Relaxed structures from a DFT study of S on F's site in CaF2 (Fm-3m)

They can include metastable forms and reference structures, such as a clean host or a free molecule. Learned potentials proposed many of the starting structures, and made any amorphous part.

A periodic cell (Ca39F77S, charge +2, atomic moments summing to 0.8 μB), relaxed in r2SCAN:
117
Lattice="-8.1575 5.4383 8.1575 -8.1575 -8.1575 5.4383 8.1575 5.4383 8.1575" pbc="T T T"
F -1.447 -1.427 1.369
Ca -2.71 0.023 2.722
F 1.368 1.337 3.838
F -3.921 -3.815 3.906
F -4.068 -1.284 4.06
F -1.317 -1.306 4.057
F -4.064 1.382 4.071
F -1.348 1.401 4.073
Ca -5.296 -4.745 5.259
Ca -2.602 -2.606 5.434
Ca -5.431 0.02 5.426
Ca 0.005 0.022 5.441
Ca -2.721 2.722 5.434
Ca 2.724 2.728 5.397
F 1.37 1.368 6.703
F -9.285 -6.819 6.783
F -6.792 -4.112 6.769
F -3.973 -4.014 6.813
F -6.785 -1.389 6.776
F -4.066 -1.346 6.775
F -1.321 -1.317 6.806
F -6.783 1.362 6.799
F -4.09 1.405 6.799
F -1.362 1.372 6.779
F -6.845 4.061 6.81
F -4.063 4.14 6.796
F -1.348 4.082 6.779
F 1.363 4.086 6.753
F 4.052 4.076 6.755
Ca -8.134 0.013 8.149
Ca -2.733 0.027 8.139
Ca 0.013 2.727 8.106
Ca -2.641 5.376 8.132
Ca -8.22 -5.336 8.214
Ca -5.43 -2.661 8.191
Ca -5.438 2.738 8.167
F 1.348 1.374 9.443
F -6.796 -4.056 9.494
F -4.079 -4.081 9.483
F -9.527 -4.039 9.532
F -9.498 -1.338 9.504
F -6.784 -1.326 9.512
F -4.079 -1.341 9.506
F -1.372 -1.342 9.495
F -9.503 1.371 9.496
F -6.792 1.422 9.524
F -4.08 1.372 9.514
F -1.368 1.379 9.489
F -1.355 4.072 9.498
F 1.339 4.119 9.457
F 4.079 4.121 9.458
F -4.081 4.058 9.581
F -6.887 4.19 9.623
Ca 2.719 2.84 10.737
Ca -2.745 -2.708 10.843
Ca -10.819 0.047 10.818
Ca -0.069 0.049 10.797
Ca -8.146 -2.685 10.874
Ca -5.432 0.024 10.885
Ca -8.166 2.693 10.909
Ca -2.7 2.689 10.882
Ca 0 5.443 10.861
Ca -5.382 5.209 11.134
F 1.324 1.432 12.091
F -9.554 -1.36 12.229
F -4.051 -1.354 12.221
F -1.32 -1.403 12.21
F -6.807 -1.342 12.229
F -1.342 1.344 12.23
F -1.357 4.087 12.217
F 1.371 4.08 12.211
F -4.058 6.76 12.207
F -1.353 6.798 12.23
F 1.362 6.789 12.222
F -12.283 -1.098 12.287
F -4.059 1.338 12.252
F -9.486 1.364 12.258
F -6.781 1.352 12.257
F -4.023 3.983 12.345
F -6.795 4.011 12.358
Ca -5.436 -2.691 13.549
Ca -8.155 0.004 13.606
Ca -2.689 -0.004 13.586
Ca -0.046 2.768 13.576
Ca -2.692 5.431 13.625
Ca 0.01 8.116 13.574
Ca -5.423 2.65 13.681
S -13.83 -1.793 13.889
F -6.803 -1.357 14.945
F -4.006 -1.356 14.939
F -4.1 6.782 14.911
F -1.446 9.435 14.893
F -12.365 -1.52 15.016
F -9.612 -1.35 14.953
F -6.795 1.342 14.991
F -4.044 1.332 14.976
F -9.485 1.389 14.971
F -1.353 1.37 14.952
F -6.79 4.078 15.024
F -4.074 4.075 15.001
F -1.346 4.079 14.955
F -1.354 6.78 14.954
Ca -5.424 -0.023 16.307
Ca -8.14 2.728 16.338
Ca -2.717 2.738 16.322
Ca -5.44 5.434 16.313
Ca -2.778 8.111 16.277
Ca -0.236 10.651 16.266
Ca -10.811 0.047 16.372
F -4.102 6.795 17.63
F -9.496 1.374 17.686
F -6.779 1.352 17.684
F -4.073 1.357 17.672
F -4.069 4.072 17.726
F -6.794 4.085 17.812
Ca -5.408 2.656 18.976
F -6.828 3.94 20.599

A periodic cell (Ca20F39S, charge +2, atomic moments summing to 0.7 μB), relaxed in r2SCAN:
60
Lattice="-2.7192 5.4383 8.1575 8.1575 5.4383 2.7192 -8.1575 5.4383 -2.7192" pbc="T T T"
F -4.207 4.027 -1.281
F -6.843 5.221 -1.324
F -4.202 6.779 -1.343
Ca -2.69 2.69 0.017
Ca -0.062 5.418 -0.002
Ca -2.775 8.124 0.018
Ca -5.22 5.375 0.297
F -4.074 9.495 1.347
F -1.265 9.461 1.301
S 1.329 1.628 1.357
F 1.325 3.539 1.358
F -1.373 6.764 1.368
F 1.35 6.768 1.376
F 4.074 6.769 1.379
F -3.933 4.011 1.456
F -1.287 4.079 1.504
F -6.799 6.771 1.466
F -4.024 6.817 1.461
Ca -2.711 10.808 2.727
Ca -2.701 5.445 2.825
Ca 2.767 5.437 2.759
Ca -0.058 8.062 2.772
Ca -5.441 8.166 2.759
Ca -0.255 2.804 3.094
F 1.418 9.422 3.921
F 1.33 4.091 4.071
F 4.159 6.745 4.069
F -4.091 6.792 4.093
F -1.341 6.776 4.102
F 1.382 6.752 4.087
F 6.9 6.775 4.087
F -6.839 9.478 4.107
F -4.091 9.498 4.096
F -1.346 9.478 4.07
F -4.091 12.162 4.095
F -1.463 12.178 4.154
F -1.482 4.123 4.349
Ca 2.811 8.075 5.399
Ca -2.734 8.162 5.428
Ca -0.029 10.855 5.404
Ca 0.015 5.431 5.499
Ca -5.469 10.804 5.463
Ca -2.834 13.5 5.517
F 1.453 9.551 6.584
F -4.163 6.817 6.724
F -1.384 6.752 6.716
F 1.442 6.742 6.757
F -4.108 9.488 6.846
F -1.346 9.511 6.825
F 4.07 9.468 6.813
F -4.182 12.172 6.846
F -1.4 12.17 6.823
F 1.323 12.212 6.795
F -1.454 14.84 7.009
Ca 0.225 8.226 7.834
Ca 2.672 10.882 8.079
Ca 0.038 13.491 8.128
F 3.893 9.437 9.441
F 1.244 9.523 9.418
Ca 5.184 10.805 10.594

A periodic cell (Ca20F39S, charge +4, atomic moments summing to 0.8 μB), relaxed in r2SCAN:
60
Lattice="-2.7192 5.4383 8.1575 8.1575 5.4383 2.7192 -8.1575 5.4383 -2.7192" pbc="T T T"
F -5.789 6.84 -1.29
Ca -2.591 2.703 -0.123
S -6.105 8.054 -0.051
Ca -5.3 4.979 0.109
Ca -2.647 8.268 0.109
F -6.682 6.761 1.077
F -4.143 6.75 1.147
F 4.014 3.912 1.344
F -1.329 4.207 1.275
F 1.474 3.767 1.447
F -3.898 3.952 1.416
F 1.397 6.676 1.351
F -1.374 6.861 1.387
F -4.163 9.538 1.379
F -1.311 9.538 1.396
F 1.398 9.525 1.36
Ca -2.709 5.515 2.732
Ca 2.929 5.652 2.699
Ca 0.034 8.111 2.746
Ca -2.649 10.822 2.736
Ca -0.644 2.824 2.773
Ca -5.279 8.144 2.889
F 1.327 3.762 3.851
F -6.747 9.521 3.923
F 4.285 6.808 4.044
F 7.001 6.782 4.013
F 1.468 6.63 4.141
F -4.01 6.788 4.067
F -1.292 6.817 4.133
F 1.398 9.418 4.133
F -9.505 9.515 4.08
F -3.953 9.466 4.068
F -1.287 9.505 4.108
F -3.992 12.187 4.063
F -1.366 12.217 4.147
F -1.43 4.204 4.196
Ca -5.304 10.765 5.307
Ca -0.039 5.51 5.542
Ca 2.843 8.082 5.464
Ca -2.644 8.15 5.462
Ca -0.051 10.861 5.462
Ca -2.812 13.61 5.502
F 1.363 12.253 6.645
F -4.009 6.764 6.748
F -4.007 9.527 6.75
F -6.709 9.572 6.7
F 1.476 9.602 6.686
F 4.116 9.505 6.786
F -4.384 12.261 6.79
F -1.429 12.278 6.782
F 1.452 6.785 6.92
F -1.366 9.615 6.877
F -1.323 6.836 6.955
Ca 0.14 8.315 7.796
Ca 2.792 10.887 8.098
Ca -2.837 11.033 8.058
Ca 0.007 13.585 8.07
Ca -2.734 16.214 8.08
F 1.434 12.274 9.405
F 4.021 9.519 9.53

A periodic cell (Ca20F39S, atomic moments summing to 0.7 μB), relaxed in r2SCAN:
60
Lattice="-2.7192 5.4383 8.1575 8.1575 5.4383 2.7192 -8.1575 5.4383 -2.7192" pbc="T T T"
S -6.797 6.79 -1.359
F -4.135 6.777 -1.358
F -4.043 4.045 -1.309
Ca -2.653 2.68 0.009
Ca -0.008 5.452 0.004
Ca -2.786 8.118 -0.01
Ca -5.353 5.26 0.153
F -1.383 6.795 1.334
F -1.399 9.483 1.312
F -4.002 3.992 1.425
F -1.36 4.093 1.396
F 1.359 4.226 1.358
F -4.088 6.753 1.385
F 1.359 6.795 1.36
F 4.102 6.796 1.385
F 1.356 9.371 1.359
F -4.095 9.493 1.351
F -6.802 6.83 1.523
Ca -2.717 5.46 2.742
Ca 2.726 5.453 2.714
Ca -0.004 8.144 2.7
Ca -5.445 8.174 2.748
Ca -2.703 10.863 2.702
Ca -0.066 2.892 2.877
F -1.354 6.82 4.02
F -1.349 9.541 4.049
F 1.362 4.134 4.13
F -4.079 6.811 4.08
F 1.378 6.805 4.084
F 4.116 6.771 4.082
F 6.852 6.777 4.077
F -9.522 9.482 4.053
F -6.81 9.542 4.11
F -4.079 9.53 4.08
F 1.362 9.477 4.104
F -4.079 12.209 4.078
F -1.386 12.279 4.069
F -1.413 4.155 4.157
Ca 2.752 8.122 5.443
Ca -2.713 8.173 5.412
Ca -0.009 10.923 5.411
Ca -2.753 13.561 5.432
Ca 0.009 5.484 5.465
Ca -5.456 10.864 5.457
F -1.35 6.837 6.633
F -1.362 9.576 6.746
F 1.415 9.595 6.716
F -4.069 6.753 6.774
F 1.387 6.842 6.808
F -4.065 9.493 6.805
F 4.079 9.515 6.798
F -4.115 12.211 6.794
F -1.377 12.247 6.792
F 1.352 12.26 6.857
Ca 0.067 8.335 7.993
Ca -2.808 16.136 8.01
Ca 2.716 10.899 8.135
Ca 0.001 13.585 8.177
F 4.002 9.432 9.452
F 1.358 9.533 9.48

A periodic cell (Ca20F39S, charge +5), relaxed in HSE06:
60
Lattice="-2.7192 5.4383 8.1575 8.1575 5.4383 2.7192 -8.1575 5.4383 -2.7192" pbc="T T T"
F -5.149 6.818 -1.295
S -5.688 7.918 -0.208
Ca -2.559 2.691 -0.093
Ca -5.3 4.82 0.094
Ca -2.574 8.309 0.171
F -6.768 6.804 0.312
F -4.391 6.799 1.071
F -1.253 4.208 1.329
F 1.384 2.956 1.416
F -3.862 3.995 1.442
F 1.331 6.609 1.41
F -1.46 6.88 1.439
F 1.386 9.495 1.367
F -4.098 9.56 1.363
F -1.289 9.56 1.435
F 3.65 3.737 1.469
Ca -0.585 2.835 2.825
Ca -2.674 5.495 2.798
Ca 2.856 5.712 2.814
Ca 0.001 8.12 2.81
Ca -2.631 10.873 2.768
Ca -5.33 8.297 2.88
F 1.407 3.734 3.692
F 6.984 6.81 4.04
F -4.03 6.876 3.966
F -6.786 9.561 3.967
F 4.253 6.852 4.078
F -9.57 9.519 4.112
F -3.983 9.538 4.081
F -3.973 12.228 4.107
F -1.421 4.193 4.222
F 1.438 6.722 4.2
F -1.314 6.826 4.189
F -1.309 9.516 4.157
F 1.381 9.495 4.188
F -1.312 12.229 4.174
Ca -5.322 10.8 5.347
Ca 2.876 8.125 5.521
Ca -2.686 8.187 5.459
Ca -0.109 10.875 5.521
Ca -2.831 13.642 5.524
Ca -0.059 5.487 5.552
F 1.343 12.319 6.521
F -4.018 6.8 6.716
F -6.704 9.486 6.704
F -4.033 9.555 6.768
F 4.124 9.561 6.82
F 1.472 9.66 6.769
F -4.42 12.301 6.836
F -1.484 12.288 6.822
F 1.48 6.793 6.899
F -1.399 9.627 6.938
F -1.339 6.804 6.979
Ca 0.125 8.278 7.633
Ca 2.814 11.01 8.019
Ca -2.892 11.054 8.085
Ca -0.025 13.568 8.062
F 1.391 12.181 9.415
F 3.886 9.577 9.534
Ca 5.368 10.794 10.801

A periodic cell (Ca20F39S, charge +4, net moment 1 μB), relaxed in HSE06:
60
Lattice="-2.7192 5.4383 8.1575 8.1575 5.4383 2.7192 -8.1575 5.4383 -2.7192" pbc="T T T"
S -5.554 7.928 -0.16
Ca -5.293 4.91 -0.052
Ca -2.566 2.673 -0.038
Ca -2.525 8.319 0.163
F -6.72 6.829 0.413
F -4.32 6.897 1.055
F 1.355 9.44 1.334
F -3.893 4.077 1.395
F -1.251 4.196 1.365
F 1.322 6.571 1.388
F -1.439 6.878 1.437
F -4.055 9.587 1.407
F -1.291 9.605 1.446
F 1.445 3.013 1.464
F 3.747 3.674 1.545
Ca -2.692 5.501 2.788
Ca -0.002 8.155 2.801
Ca -2.653 10.918 2.805
Ca -0.458 2.868 2.883
Ca 2.788 5.669 2.87
Ca -5.41 8.386 2.885
F -4.062 6.919 3.929
F 1.239 4.059 3.99
F 7.021 6.834 4.072
F 1.418 6.887 4.105
F 4.232 6.863 4.091
F -9.574 9.479 4.097
F -6.854 9.559 4.082
F -4.05 9.599 4.12
F -4.017 12.27 4.115
F -1.511 4.179 4.205
F -1.336 6.832 4.157
F -1.344 9.519 4.157
F 1.387 9.617 4.153
F -1.298 12.24 4.188
Ca -5.453 10.847 5.413
Ca -0.043 5.447 5.473
Ca -2.721 8.201 5.454
Ca 2.849 8.193 5.464
Ca -0.106 10.824 5.54
Ca -2.835 13.633 5.508
F -7.494 11.858 6.474
F 1.33 12.303 6.518
F -4.043 6.812 6.724
F 1.495 6.776 6.674
F -6.702 9.256 6.737
F -4.067 9.567 6.794
F 1.429 9.609 6.828
F 4.08 9.589 6.798
F -1.482 12.242 6.812
F -4.357 12.309 6.842
F -1.376 6.764 6.893
F -1.382 9.542 6.966
Ca 0.141 8.107 7.712
Ca 2.802 11.026 8.001
Ca -2.876 11.009 8.086
Ca -0.036 13.509 8.087
F 1.355 12.027 9.43
F 3.909 9.596 9.518
Ca 5.394 10.804 10.791

A periodic cell (Ca20F39S, charge +3), relaxed in HSE06:
60
Lattice="-2.7192 5.4383 8.1575 8.1575 5.4383 2.7192 -8.1575 5.4383 -2.7192" pbc="T T T"
F -5.83 6.788 -1.363
Ca -2.613 2.703 -0.135
S -6.392 8.031 -0.102
Ca -5.306 5.067 0.12
Ca -2.661 8.259 0.096
F -4.02 6.72 1.173
F -1.349 4.208 1.271
F -6.609 6.7 1.266
F -3.927 3.949 1.402
F 1.577 3.925 1.407
F 1.415 6.713 1.36
F -1.321 6.866 1.37
F -4.131 9.531 1.38
F -1.315 9.536 1.386
F 1.403 9.529 1.378
Ca -2.722 5.542 2.71
Ca 2.907 5.576 2.694
Ca 0.05 8.117 2.743
Ca -2.674 10.796 2.727
Ca -0.789 2.819 2.793
Ca -5.326 8.112 2.798
F 1.2 3.82 3.874
F -6.732 9.514 3.928
F -4.038 6.789 4.042
F 4.248 6.789 4.033
F 6.931 6.779 4.011
F -3.987 9.441 4.049
F 1.474 6.623 4.143
F -1.291 6.822 4.112
F 1.424 9.389 4.104
F -9.49 9.527 4.104
F -1.286 9.509 4.099
F -4.006 12.175 4.058
F -1.508 4.219 4.218
F -1.405 12.194 4.166
Ca -5.315 10.759 5.305
Ca -2.643 8.148 5.448
Ca -0.015 10.874 5.443
Ca -0.025 5.486 5.52
Ca 2.829 8.076 5.458
Ca -2.832 13.608 5.523
F -4.009 6.772 6.743
F -4.002 9.522 6.738
F -6.713 9.597 6.724
F 1.451 9.584 6.681
F 1.354 12.253 6.715
F 4.086 9.487 6.794
F -1.332 9.607 6.84
F -4.375 12.245 6.794
F -1.447 12.286 6.804
F -1.306 6.847 6.895
F 1.447 6.789 6.937
Ca 0.146 8.313 7.854
Ca 2.783 10.871 8.109
Ca -2.799 10.99 8.081
Ca 0.009 13.594 8.086
Ca -2.694 16.259 8.111
F 1.429 9.395 9.449
F 1.425 12.268 9.441
F 4.091 9.531 9.563

A periodic cell (Ca20F39S, charge +2, net moment 1 μB), relaxed in HSE06:
60
Lattice="-2.7192 5.4383 8.1575 8.1575 5.4383 2.7192 -8.1575 5.4383 -2.7192" pbc="T T T"
S -6.798 6.78 -1.377
F -4.215 6.779 -1.343
Ca -0.214 10.512 -0.067
Ca -2.625 2.648 -0.042
Ca -0.027 5.484 0.015
Ca -2.816 8.086 0.049
Ca -5.227 5.078 0.067
F -6.834 6.77 0.476
F -1.42 4.156 1.327
F -3.971 3.946 1.424
F 1.359 4.201 1.365
F 4.137 4.156 1.398
F -4.226 6.713 1.393
F 1.359 6.799 1.363
F -1.447 9.431 1.389
F 1.359 9.37 1.364
F -4.105 9.512 1.362
F -1.415 6.802 1.474
Ca 2.744 5.484 2.714
Ca -2.708 10.899 2.711
Ca -0.218 3.057 2.781
Ca -2.776 5.492 2.777
Ca -0.001 8.116 2.777
Ca -5.385 8.266 2.753
F 4.156 6.772 4.035
F 1.316 4.027 4.127
F 1.398 6.772 4.103
F 6.934 6.781 4.069
F -4.079 6.886 4.083
F -9.542 9.531 4.055
F 1.384 9.538 4.108
F -6.788 9.566 4.114
F -4.077 9.584 4.084
F -1.37 9.565 4.052
F -4.076 12.237 4.081
F -1.297 12.341 4.07
F -1.439 4.228 4.15
F -1.326 6.863 4.364
Ca 2.761 8.131 5.45
Ca -2.771 8.261 5.416
Ca -0.068 10.867 5.398
Ca -2.759 13.569 5.431
Ca 0.066 5.43 5.487
Ca -5.447 10.899 5.452
F 1.325 12.302 6.515
F 1.439 9.668 6.731
F -3.939 6.711 6.773
F 1.305 6.904 6.814
F -6.711 9.43 6.773
F -4.052 9.511 6.803
F -1.316 9.47 6.76
F 4.079 9.535 6.8
F -4.156 12.21 6.848
F -1.399 12.209 6.782
F -1.323 6.768 7.638
Ca 0.219 8.494 8.098
Ca 2.776 10.93 8.105
Ca -0.001 13.555 8.107
F 1.411 12.239 9.408
F 3.968 9.38 9.455

A periodic cell (Ca20F39S, charge +1), relaxed in HSE06:
60
Lattice="-2.7192 5.4383 8.1575 8.1575 5.4383 2.7192 -8.1575 5.4383 -2.7192" pbc="T T T"
S -6.799 6.79 -1.391
Ca -2.693 2.655 -0.037
Ca -5.216 5.177 -0.009
Ca 0.008 5.465 0.015
Ca -2.753 8.104 0.045
Ca -0.204 10.621 -0.036
F -6.828 6.776 0.502
F -1.434 4.167 1.317
F -3.998 3.985 1.402
F 4.125 4.137 1.403
F 1.346 4.214 1.378
F -4.197 6.744 1.402
F 1.352 6.797 1.369
F 1.369 9.347 1.366
F -4.099 9.516 1.367
F -1.423 9.451 1.403
F -1.4 6.806 1.463
Ca -0.232 2.972 2.719
Ca 2.7 5.456 2.72
Ca -5.386 8.253 2.742
Ca -2.736 10.892 2.719
Ca -2.765 5.492 2.77
Ca 0.006 8.133 2.766
F 4.018 6.781 4.043
F 1.293 4.014 4.13
F -1.434 4.194 4.132
F 1.334 6.774 4.107
F 6.642 6.793 4.09
F -4.079 6.866 4.098
F -9.554 9.512 4.066
F -4.061 9.543 4.098
F -1.37 9.54 4.074
F -6.781 9.552 4.106
F 1.4 9.558 4.094
F -4.06 12.245 4.076
F -1.298 12.307 4.092
F -1.356 6.835 4.316
Ca 2.743 8.142 5.434
Ca -0.05 10.851 5.402
Ca -2.733 13.575 5.44
Ca 0.027 5.436 5.517
Ca -2.739 8.211 5.477
Ca -5.395 10.892 5.451
F 1.356 12.277 6.523
F -6.715 9.426 6.745
F 1.426 9.623 6.747
F -4.018 6.732 6.778
F 1.361 6.865 6.805
F -4.045 9.504 6.813
F -1.298 9.483 6.779
F 4.077 9.533 6.796
F -6.638 12.196 6.828
F -4.018 12.222 6.834
F -1.339 12.204 6.788
F -1.333 6.771 7.396
Ca 0.217 8.375 8.133
Ca 2.748 10.913 8.112
Ca -0.008 13.561 8.115
F 1.374 12.222 9.41
F 3.988 9.416 9.462

A periodic cell (Ca20F39S, net moment 1 μB), relaxed in HSE06:
60
Lattice="-2.7192 5.4383 8.1575 8.1575 5.4383 2.7192 -8.1575 5.4383 -2.7192" pbc="T T T"
S -6.802 6.81 -1.359
Ca -2.691 2.668 -0.008
Ca -2.747 8.105 0.007
Ca -5.268 5.254 0.072
F -6.801 6.82 1.307
F -4.114 9.486 1.346
F -4.001 3.999 1.412
F -1.381 4.114 1.372
F 1.36 4.233 1.357
F -4.087 6.747 1.388
F -1.366 6.79 1.379
F 1.36 6.801 1.36
F 1.36 9.363 1.359
F -1.412 9.463 1.35
Ca 2.696 5.449 2.718
Ca 0.008 8.146 2.722
Ca -5.459 8.171 2.702
Ca -2.749 10.86 2.708
Ca -0.155 2.902 2.81
Ca -2.725 5.475 2.754
F 1.303 4.113 4.117
F -1.423 4.164 4.149
F -4.078 6.822 4.079
F -1.365 6.83 4.113
F 1.33 6.801 4.101
F 4.008 6.769 4.071
F 6.618 6.764 4.072
F -9.56 9.504 4.078
F -6.808 9.547 4.096
F -4.079 9.507 4.079
F -1.348 9.547 4.059
F 1.403 9.504 4.077
F -4.079 12.222 4.077
F -1.385 12.289 4.07
Ca 2.742 8.134 5.433
Ca -5.41 10.862 5.448
Ca 0.012 10.921 5.371
Ca -2.742 13.572 5.442
Ca -0.011 5.483 5.506
Ca -2.7 8.172 5.455
F 1.423 9.602 6.727
F -4.071 6.748 6.771
F -1.357 6.819 6.848
F 1.383 6.851 6.806
F -6.745 9.459 6.804
F -4.044 9.488 6.81
F 4.079 9.518 6.798
F -1.305 9.551 6.757
F -6.619 12.195 6.81
F -4.007 12.21 6.804
F -1.33 12.241 6.776
F 1.365 12.267 6.765
Ca 0.15 8.341 8.064
Ca 2.725 10.913 8.122
Ca -2.882 16.138 8.087
Ca -2.695 10.889 8.158
Ca -0.008 13.584 8.153
F 4.004 9.441 9.468
F 1.382 9.547 9.503
F 1.366 12.225 9.497

A periodic cell (Ca20F39S, charge -1), relaxed in HSE06:
60
Lattice="-2.7192 5.4383 8.1575 8.1575 5.4383 2.7192 -8.1575 5.4383 -2.7192" pbc="T T T"
S -6.808 6.804 -1.359
F -4.042 4.053 -1.34
Ca -2.706 2.697 0
Ca -2.734 8.134 -0.008
Ca -5.352 5.343 0.082
F -1.362 6.795 1.315
F -1.399 9.492 1.333
F -4.026 4.019 1.411
F -1.376 4.108 1.37
F 1.356 4.273 1.358
F -4.065 6.779 1.389
F 1.36 6.801 1.356
F 4.082 6.794 1.396
F 1.357 9.33 1.355
F -4.1 9.497 1.353
F -6.794 6.811 1.591
Ca 2.695 5.44 2.715
Ca -2.718 5.46 2.72
Ca -5.453 8.167 2.736
Ca 0.001 8.16 2.692
Ca -2.74 10.872 2.702
Ca -0.081 2.817 2.796
F -1.375 6.825 3.973
F -1.411 4.143 4.124
F 1.335 4.107 4.114
F -4.079 6.805 4.076
F 1.319 6.805 4.079
F 3.976 6.776 4.09
F 6.561 6.788 4.077
F -9.532 9.494 4.059
F -6.801 9.543 4.096
F -4.079 9.52 4.075
F -1.356 9.543 4.055
F 1.372 9.492 4.09
F -4.077 12.235 4.075
F -1.389 12.263 4.088
Ca 2.723 8.143 5.433
Ca -2.705 8.168 5.415
Ca -5.419 10.873 5.449
Ca 0.004 10.905 5.421
Ca -2.724 13.581 5.437
Ca -0.004 5.468 5.45
F -1.357 6.819 6.56
F 1.414 9.584 6.742
F -4.091 6.777 6.764
F 1.393 6.824 6.781
F -4.059 9.497 6.797
F 4.08 9.52 6.795
F -1.337 9.55 6.757
F -6.563 12.224 6.795
F -3.976 12.215 6.779
F -1.319 12.246 6.791
F 1.374 12.264 6.897
Ca 0.084 8.26 8.065
Ca 2.717 10.897 8.149
Ca -2.695 10.88 8.154
Ca -0.002 13.6 8.179
F 1.374 9.546 9.499
F 4.027 9.458 9.461
Ca 5.353 10.781 10.792

A periodic cell (Ca20F39S, charge +5), relaxed in DD-RSH-CAM:
60
Lattice="-2.7192 5.4383 8.1575 8.1575 5.4383 2.7192 -8.1575 5.4383 -2.7192" pbc="T T T"
F -5.17 6.862 -1.25
S -5.703 7.914 -0.213
Ca -2.559 2.688 -0.097
Ca -5.284 4.813 0.105
Ca -2.584 8.301 0.174
F -6.731 6.844 0.297
F -4.379 6.75 1.084
F -1.256 4.215 1.323
F -3.859 3.969 1.446
F 1.337 6.62 1.414
F -1.455 6.884 1.439
F 1.399 9.509 1.372
F -4.093 9.556 1.363
F -1.296 9.561 1.429
F 1.418 2.953 1.463
F 3.611 3.717 1.451
Ca -0.606 2.848 2.825
Ca -2.689 5.503 2.793
Ca 2.862 5.708 2.815
Ca -0.002 8.125 2.812
Ca -2.635 10.867 2.772
Ca -5.324 8.293 2.87
F 1.377 3.702 3.671
F 6.996 6.819 4.037
F -4.034 6.876 3.977
F -6.78 9.567 3.959
F 4.259 6.839 4.077
F -9.569 9.52 4.11
F -3.983 9.532 4.075
F -3.972 12.23 4.109
F -1.446 4.198 4.22
F 1.446 6.724 4.2
F -1.317 6.83 4.187
F -1.31 9.519 4.161
F 1.386 9.492 4.18
F -1.308 12.228 4.167
Ca -5.306 10.792 5.337
Ca -0.067 5.488 5.543
Ca 2.884 8.119 5.519
Ca -2.691 8.187 5.452
Ca -0.121 10.875 5.531
Ca -2.837 13.647 5.526
F 1.34 12.322 6.524
F -4.016 6.799 6.718
F -6.696 9.499 6.71
F -4.029 9.552 6.768
F 4.111 9.56 6.821
F 1.467 9.661 6.76
F -4.409 12.297 6.838
F -1.485 12.294 6.82
F 1.482 6.795 6.902
F -1.397 9.622 6.936
F -1.333 6.804 6.978
Ca 0.125 8.28 7.624
Ca 2.816 11.014 8.017
Ca -2.892 11.063 8.083
Ca -0.019 13.574 8.062
F 1.396 12.185 9.422
F 3.885 9.571 9.538
Ca 5.358 10.787 10.79

A periodic cell (Ca20F39S, charge +2, net moment 1 μB), relaxed in DD-RSH-CAM:
60
Lattice="-2.7192 5.4383 8.1575 8.1575 5.4383 2.7192 -8.1575 5.4383 -2.7192" pbc="T T T"
S -6.799 6.776 -1.382
F -4.187 6.778 -1.342
Ca -0.214 10.519 -0.064
Ca -2.627 2.645 -0.038
Ca -0.022 5.486 0.023
Ca -2.814 8.082 0.044
Ca -5.227 5.084 0.065
F -6.834 6.769 0.421
F -1.417 4.154 1.336
F -3.979 3.95 1.421
F 1.357 4.208 1.366
F 4.134 4.153 1.39
F -4.224 6.709 1.396
F 1.358 6.798 1.363
F -1.446 9.433 1.378
F 1.36 9.362 1.364
F -4.108 9.508 1.362
F -1.421 6.801 1.476
Ca 2.74 5.486 2.704
Ca -2.709 10.902 2.704
Ca -0.218 3.05 2.781
Ca -2.777 5.491 2.776
Ca 0.004 8.116 2.77
Ca -5.38 8.272 2.765
F 4.143 6.77 4.035
F 1.31 4.015 4.132
F -1.436 4.225 4.14
F 1.397 6.77 4.1
F 6.906 6.783 4.069
F -4.079 6.885 4.084
F -9.547 9.536 4.055
F 1.388 9.545 4.108
F -6.788 9.573 4.115
F -4.077 9.588 4.084
F -1.37 9.571 4.051
F -4.076 12.243 4.081
F -1.293 12.345 4.077
F -1.324 6.87 4.366
Ca 2.759 8.13 5.446
Ca -2.775 8.268 5.405
Ca -0.076 10.862 5.417
Ca -2.757 13.567 5.435
Ca 0.072 5.426 5.472
Ca -5.445 10.902 5.46
F 1.324 12.31 6.513
F 1.437 9.665 6.741
F -3.942 6.707 6.769
F 1.303 6.908 6.807
F -6.711 9.432 6.784
F -4.049 9.506 6.804
F -1.311 9.458 6.755
F 4.079 9.537 6.8
F -4.143 12.207 6.849
F -1.398 12.207 6.784
F -1.321 6.766 7.682
Ca 0.22 8.489 8.098
Ca 2.775 10.929 8.107
Ca -0.005 13.553 8.114
F 1.417 12.239 9.406
F 3.975 9.386 9.458

A periodic cell (Ca20F39S, net moment 1 μB), relaxed in DD-RSH-CAM:
60
Lattice="-2.7192 5.4383 8.1575 8.1575 5.4383 2.7192 -8.1575 5.4383 -2.7192" pbc="T T T"
S -6.8 6.81 -1.359
Ca -2.693 2.665 -0.009
Ca -2.744 8.107 0.008
Ca -5.273 5.257 0.084
F -6.803 6.828 1.343
F -4.116 9.483 1.346
F -1.409 9.465 1.346
F -3.998 3.997 1.414
F -1.378 4.109 1.378
F 1.359 4.235 1.356
F -4.085 6.744 1.388
F -1.368 6.789 1.373
F 1.359 6.802 1.36
F 1.36 9.358 1.358
Ca 2.695 5.452 2.718
Ca 0.006 8.143 2.721
Ca -5.462 8.169 2.706
Ca -2.751 10.861 2.708
Ca -0.151 2.906 2.83
Ca -2.72 5.475 2.756
F 1.303 4.118 4.122
F -4.08 6.821 4.079
F -1.367 6.831 4.101
F 1.328 6.805 4.1
F 4.005 6.768 4.074
F 6.616 6.755 4.067
F -9.561 9.503 4.078
F -4.078 9.503 4.077
F 1.407 9.503 4.079
F -6.81 9.55 4.1
F -1.347 9.551 4.056
F -4.079 12.219 4.079
F -1.386 12.294 4.071
F -1.424 4.169 4.157
Ca 2.744 8.129 5.436
Ca -2.696 8.168 5.448
Ca -5.405 10.857 5.448
Ca 0.011 10.93 5.369
Ca -2.744 13.57 5.442
Ca -0.011 5.491 5.504
F 1.423 9.608 6.717
F -4.072 6.745 6.77
F -1.356 6.827 6.817
F 1.384 6.854 6.809
F -6.748 9.461 6.812
F -4.041 9.481 6.811
F 4.078 9.52 6.797
F -1.305 9.557 6.75
F -6.612 12.184 6.815
F -4.005 12.208 6.802
F -1.327 12.242 6.776
F 1.368 12.268 6.775
Ca 0.148 8.348 8.043
Ca 2.72 10.912 8.122
Ca -2.884 16.132 8.072
Ca -2.696 10.892 8.158
Ca -0.005 13.578 8.155
F 3.999 9.437 9.462
F 1.378 9.543 9.497
F 1.367 12.223 9.503
